Relaxed structures from a DFT study of Mo on Sn's site in SnO2 (P42/mnm)

They can include metastable forms, forms that only their symmetry keeps from distorting, and reference structures, such as a clean host or a free molecule. Many lattices were held, and may come from another functional.

A supercell with the defect (1 Mo, 48 O and 23 Sn atoms, charge +2), relaxed in r2SCAN:
72
Lattice="9.5296 0 0 0 9.5296 0 0 0 9.6208" pbc="T T T"
Mo 0 0 0
Sn 4.765 0 0
O 1.383 1.383 0
O 6.214 1.469 0
O 3.288 3.289 0
O 8.061 3.316 0
Sn 0 4.765 0
Sn 4.765 4.765 0
O 1.468 6.214 0
O 6.241 6.241 0
O 3.316 8.061 0
O 8.147 8.147 0
O 8.639 0.891 1.451
O 0.89 8.64 1.454
O 3.818 0.915 1.596
Sn 2.394 2.394 1.611
Sn 7.117 2.413 1.594
O 0.915 3.819 1.595
O 5.677 3.853 1.604
O 3.853 5.677 1.604
O 8.615 5.712 1.596
Sn 2.412 7.117 1.594
Sn 7.135 7.136 1.611
O 5.711 8.615 1.595
Sn 0 0 3.222
Sn 4.765 0 3.204
O 1.433 1.433 3.177
O 6.254 1.435 3.189
O 3.299 3.299 3.215
O 8.094 3.276 3.189
Sn 0 4.765 3.204
Sn 4.764 4.765 3.217
O 6.23 6.23 3.215
O 1.437 6.253 3.189
O 3.277 8.093 3.189
O 8.096 8.097 3.177
O 3.834 0.923 4.81
O 8.604 0.925 4.811
Sn 2.374 2.374 4.81
Sn 7.146 2.383 4.81
O 0.923 3.834 4.81
O 5.694 3.835 4.81
O 3.835 5.694 4.811
O 8.607 5.695 4.81
Sn 2.383 7.146 4.81
Sn 7.155 7.155 4.81
O 0.925 8.604 4.81
O 5.695 8.607 4.81
Sn 0 0 6.399
Sn 4.765 0 6.417
O 1.433 1.433 6.443
O 6.253 1.437 6.432
O 3.299 3.299 6.406
O 8.093 3.277 6.432
Sn 0 4.765 6.417
Sn 4.765 4.765 6.404
O 6.23 6.23 6.406
O 1.435 6.254 6.431
O 3.275 8.094 6.431
O 8.097 8.096 6.443
O 3.819 0.915 8.025
Sn 2.394 2.394 8.01
Sn 7.117 2.412 8.027
O 0.915 3.818 8.025
O 5.677 3.853 8.017
O 3.853 5.677 8.017
O 8.615 5.711 8.025
Sn 2.412 7.117 8.026
Sn 7.136 7.136 8.01
O 5.712 8.615 8.025
O 8.64 0.89 8.167
O 0.89 8.639 8.169

A supercell with the defect (1 Mo, 128 O and 63 Sn atoms, charge +2), relaxed in r2SCAN:
192
Lattice="-9.5296 -9.5296 0 9.5296 -9.5296 0 0 -9.5296 12.8278" pbc="T T T"
O -1.461 -15.752 0
Sn -0.002 -14.284 0
O -3.309 -12.839 0
O 1.466 -12.848 0
O -6.223 -10.99 0
O -1.46 -10.989 0
O 3.318 -10.996 0
Sn -4.755 -9.531 0
Sn 0 -9.53 0
Sn 4.755 -9.528 0
O -8.149 -8.149 0
O -3.318 -8.063 0
O 1.46 -8.07 0
O 6.223 -8.069 0
O -6.244 -6.243 0
O -1.466 -6.212 0
O 3.309 -6.22 0
Sn -4.765 -4.765 0
Sn 0.002 -4.775 0
Sn 4.765 -4.765 0
O -3.286 -3.286 0
O 1.461 -3.307 0
O -1.381 -1.381 0
Mo 0 0 0
O -0.888 -18.171 1.453
O -8.641 -10.418 1.453
Sn 2.393 -16.666 1.613
Sn -2.412 -16.647 1.595
O 0.913 -15.252 1.59
O -3.848 -15.212 1.606
O -5.682 -13.377 1.606
O -0.927 -13.381 1.606
O 3.845 -13.374 1.6
Sn -7.118 -11.941 1.595
Sn -2.382 -11.912 1.603
Sn 2.382 -11.912 1.603
Sn 7.137 -11.923 1.613
O -3.851 -10.457 1.605
O 0.927 -10.457 1.6
O 5.722 -10.443 1.59
O -5.722 -8.616 1.59
O -0.927 -8.602 1.6
O 3.851 -8.603 1.605
Sn -2.382 -7.147 1.603
Sn 2.382 -7.147 1.603
O -3.845 -5.685 1.6
O 0.927 -5.679 1.606
O -0.913 -3.807 1.59
Sn 0 -19.059 3.238
O -3.265 -17.63 3.187
O 1.433 -17.627 3.175
O -1.429 -15.794 3.187
O 3.297 -15.761 3.214
Sn -4.765 -14.294 3.215
Sn 0.004 -14.299 3.205
Sn 4.765 -14.294 3.211
O 1.466 -12.85 3.202
O -8.1 -12.795 3.187
O -3.31 -12.84 3.203
O 6.232 -12.827 3.214
O -6.265 -10.959 3.187
O -1.459 -10.988 3.204
O 3.32 -10.995 3.202
O 8.097 -10.962 3.175
Sn -4.769 -9.526 3.205
Sn 0 -9.53 3.2
Sn 4.769 -9.533 3.205
O -3.32 -8.064 3.202
O 1.459 -8.071 3.204
O -1.466 -6.209 3.202
O 3.31 -6.219 3.203
Sn -0.003 -4.76 3.205
O 0.924 -19.983 4.811
O -0.924 -18.134 4.811
O 3.824 -18.139 4.805
Sn -2.383 -16.677 4.813
Sn 2.379 -16.68 4.822
O -3.836 -15.223 4.806
O 0.919 -15.235 4.805
O 5.688 -15.218 4.809
O -5.694 -13.365 4.806
O -0.93 -13.381 4.805
O 3.841 -13.37 4.809
O 8.61 -13.353 4.805
Sn -7.147 -11.912 4.813
Sn -2.384 -11.914 4.804
Sn 2.384 -11.913 4.808
Sn 7.151 -11.908 4.822
O -3.852 -10.459 4.805
O 0.927 -10.457 4.802
O 5.705 -10.449 4.805
O -0.927 -8.602 4.802
O 3.852 -8.599 4.805
Sn -2.384 -7.146 4.808
Sn 2.384 -7.146 4.804
O 0.93 -5.678 4.805
O 1.456 -22.366 6.415
O -1.455 -20.514 6.418
O 3.306 -20.514 6.415
Sn 0 -19.059 6.432
O -3.306 -17.604 6.415
O 1.455 -17.604 6.418
O -6.222 -15.751 6.41
O -1.456 -15.753 6.415
O 3.307 -15.751 6.418
Sn -4.765 -14.294 6.414
Sn 0 -14.294 6.414
Sn 4.765 -14.294 6.414
O -3.307 -12.837 6.41
O 1.456 -12.836 6.413
O 6.223 -12.837 6.418
O -1.455 -10.985 6.41
O 3.306 -10.985 6.413
Sn -4.765 -9.53 6.414
Sn 0 -9.53 6.396
Sn 4.765 -9.53 6.414
O -3.306 -8.074 6.413
O 1.455 -8.075 6.41
O -1.456 -6.223 6.413
Sn 0 -4.765 6.414
O -0.93 -22.911 8.023
Sn -2.384 -21.443 8.024
Sn 2.384 -21.443 8.02
O -3.852 -19.989 8.023
O 0.927 -19.986 8.026
O -5.705 -18.139 8.022
O -0.927 -18.132 8.026
O 3.852 -18.129 8.023
Sn -7.151 -16.68 8.006
Sn -2.384 -16.675 8.02
Sn 2.384 -16.675 8.024
Sn 7.147 -16.677 8.015
O -8.61 -15.235 8.022
O -3.841 -15.218 8.019
O 0.93 -15.207 8.023
O 5.694 -15.223 8.022
O -5.688 -13.37 8.019
O -0.919 -13.353 8.022
O 3.836 -13.365 8.022
Sn -2.379 -11.909 8.006
Sn 2.383 -11.912 8.015
O 0.924 -10.454 8.016
O -3.824 -10.449 8.022
O -0.924 -8.605 8.016
Sn 0.003 -23.828 9.622
O -3.31 -22.369 9.625
O 1.466 -22.38 9.626
O -1.459 -20.517 9.624
O 3.32 -20.525 9.626
Sn -4.769 -19.056 9.623
Sn 0 -19.059 9.628
Sn 4.769 -19.063 9.622
O -3.32 -17.594 9.626
O 1.459 -17.601 9.624
O 6.265 -17.63 9.641
O -6.232 -15.761 9.614
O 8.1 -15.794 9.641
O -1.466 -15.739 9.626
O 3.31 -15.749 9.625
Sn -4.765 -14.294 9.616
Sn -0.004 -14.29 9.622
Sn 4.765 -14.294 9.613
O -3.297 -12.827 9.614
O 1.429 -12.795 9.641
O 3.265 -10.959 9.641
Sn 0 -9.53 9.59
O -8.097 -17.627 9.653
O -1.433 -10.962 9.653
O 0.913 -24.782 11.238
O -0.927 -22.91 11.222
O 3.845 -22.904 11.228
Sn -2.382 -21.441 11.225
Sn 2.382 -21.441 11.225
O -3.851 -19.986 11.222
O 0.927 -19.986 11.228
O 5.722 -19.972 11.238
O -5.722 -18.146 11.238
O -0.927 -18.132 11.228
O 3.851 -18.132 11.222
Sn -7.137 -16.666 11.215
Sn -2.382 -16.677 11.225
Sn 2.382 -16.677 11.225
Sn 7.118 -16.647 11.233
O -3.845 -15.214 11.228
O 0.927 -15.208 11.222
O 5.682 -15.212 11.222
O 3.848 -13.377 11.222
O -0.913 -13.336 11.238
Sn -2.393 -11.922 11.215
Sn 2.412 -11.942 11.233
O 8.641 -18.171 11.375
O 0.888 -10.418 11.375

A supercell with the defect (1 Mo, 48 O and 23 Sn atoms, charge +2), relaxed in HSE06:
72
Lattice="9.5124 0 0 0 9.5124 0 0 0 9.5805" pbc="T T T"
Mo 0 0 0
Sn 4.756 0 0
O 1.374 1.374 0
O 6.203 1.468 0
O 3.278 3.278 0
O 8.044 3.31 0
Sn 0 4.756 0
Sn 4.756 4.756 0
O 1.468 6.203 0
O 6.234 6.234 0
O 3.31 8.044 0
O 8.138 8.138 0
O 8.628 0.885 1.435
O 0.884 8.629 1.437
O 3.812 0.912 1.589
Sn 2.387 2.388 1.604
Sn 7.102 2.41 1.587
O 0.912 3.812 1.589
O 5.665 3.847 1.597
O 3.847 5.665 1.596
O 8.6 5.7 1.589
Sn 2.41 7.103 1.587
Sn 7.125 7.125 1.604
O 5.7 8.6 1.589
Sn 0 0 3.209
Sn 4.756 0 3.19
O 1.429 1.429 3.165
O 6.244 1.435 3.175
O 3.291 3.291 3.201
O 8.077 3.269 3.175
Sn 0 4.756 3.19
Sn 4.756 4.756 3.203
O 1.436 6.243 3.175
O 6.221 6.221 3.201
O 3.27 8.076 3.175
O 8.083 8.084 3.165
O 3.827 0.92 4.79
O 8.59 0.923 4.791
Sn 2.37 2.37 4.79
Sn 7.133 2.379 4.79
O 0.92 3.827 4.79
O 5.683 3.829 4.79
O 3.829 5.683 4.79
O 8.593 5.685 4.79
Sn 2.379 7.133 4.79
Sn 7.142 7.142 4.79
O 0.923 8.59 4.79
O 5.685 8.593 4.79
Sn 0 0 6.372
Sn 4.756 0 6.39
O 1.429 1.429 6.416
O 6.243 1.436 6.406
O 3.291 3.291 6.38
O 8.076 3.269 6.406
Sn 0 4.756 6.39
Sn 4.756 4.756 6.377
O 1.435 6.244 6.406
O 6.221 6.221 6.38
O 3.269 8.077 6.406
O 8.084 8.083 6.416
O 3.812 0.912 7.991
Sn 2.388 2.387 7.976
Sn 7.103 2.41 7.994
O 0.913 3.812 7.991
O 5.665 3.847 7.984
O 3.847 5.665 7.984
O 8.6 5.7 7.991
Sn 2.41 7.102 7.994
Sn 7.125 7.125 7.976
O 5.7 8.6 7.991
O 8.629 0.884 8.143
O 0.885 8.628 8.146

A supercell with the defect (1 Mo, 48 O and 23 Sn atoms, charge +2), relaxed in PBEsol:
72
Lattice="9.5435 0 0 0 9.5435 0 0 0 9.6478" pbc="T T T"
Mo 0 0 0
Sn 4.772 0 0
O 1.384 1.384 0
O 6.221 1.475 0
O 3.292 3.292 0
O 8.068 3.322 0
Sn 0 4.772 0
Sn 4.772 4.772 0
O 1.475 6.221 0
O 6.252 6.252 0
O 3.322 8.068 0
O 8.16 8.16 0
O 8.653 0.89 1.445
O 0.889 8.655 1.449
O 3.823 0.912 1.6
Sn 2.395 2.395 1.612
Sn 7.129 2.415 1.599
O 0.912 3.824 1.6
O 5.684 3.86 1.609
O 3.86 5.683 1.609
O 8.632 5.72 1.6
Sn 2.415 7.129 1.598
Sn 7.148 7.149 1.612
O 5.719 8.631 1.6
Sn 0 0 3.229
Sn 4.772 0 3.212
O 1.435 1.436 3.185
O 6.268 1.437 3.199
O 3.3 3.3 3.222
O 8.107 3.276 3.199
Sn 0 4.772 3.212
Sn 4.771 4.772 3.225
O 6.244 6.243 3.222
O 1.439 6.265 3.198
O 3.278 8.104 3.198
O 8.108 8.108 3.185
O 3.841 0.922 4.824
O 8.619 0.925 4.825
Sn 2.377 2.377 4.824
Sn 7.157 2.386 4.824
O 0.922 3.841 4.824
O 5.7 3.843 4.823
O 3.843 5.7 4.824
O 8.621 5.702 4.824
Sn 2.386 7.157 4.824
Sn 7.166 7.166 4.824
O 0.925 8.619 4.823
O 5.702 8.621 4.824
Sn 0.001 0 6.419
Sn 4.772 0 6.436
O 6.266 1.439 6.449
O 3.3 3.3 6.425
O 8.105 3.278 6.449
Sn 0 4.772 6.436
Sn 4.772 4.771 6.423
O 6.243 6.244 6.425
O 1.437 6.267 6.449
O 3.276 8.106 6.449
O 1.436 1.435 6.463
O 8.108 8.108 6.463
O 3.824 0.912 8.048
Sn 2.395 2.395 8.036
Sn 7.129 2.415 8.05
O 0.912 3.823 8.048
O 5.684 3.86 8.039
O 3.86 5.684 8.038
O 8.631 5.719 8.048
Sn 2.415 7.129 8.049
Sn 7.149 7.148 8.036
O 5.72 8.632 8.048
O 8.655 0.889 8.199
O 0.89 8.653 8.203
